Relaxed structures: TaNbMo2Al12

In TaNbMo2Al12, every Mo atom was replaced by Ti or W. Each began in the structure of TaNbMo2Al12, and the atoms and the lattice relaxed within its symmetry.

TaNbTi2Al12 (Pmmm), relaxed in PBEsol (VASP):
{"group": "Pmmm", "cell": {"a": 3.819, "b": 7.637, "c": 8.56}, "sites": [["Al", "1b", 0.5, 0, 0], ["Al", "1f", 0.5, 0.5, 0], ["Al", "2n", 0, 0.2508, 0.5], ["Al", "2q", 0, 0, 0.2487], ["Al", "2r", 0, 0.5, 0.2481], ["Al", "4v", 0.5, 0.2498, 0.2484], ["Nb", "1h", 0.5, 0.5, 0.5], ["Ta", "1d", 0.5, 0, 0.5], ["Ti", "2m", 0, 0.2497, 0]]}

TaNbW2Al12 (Pmmm), relaxed in PBEsol (VASP):
{"group": "Pmmm", "cell": {"a": 3.813, "b": 7.64, "c": 8.375}, "sites": [["Al", "1b", 0.5, 0, 0], ["Al", "1f", 0.5, 0.5, 0], ["Al", "2n", 0, 0.2507, 0.5], ["Al", "2q", 0, 0, 0.2482], ["Al", "2r", 0, 0.5, 0.244], ["Al", "4v", 0.5, 0.2492, 0.2462], ["Nb", "1h", 0.5, 0.5, 0.5], ["Ta", "1d", 0.5, 0, 0.5], ["W", "2m", 0, 0.2438, 0]]}
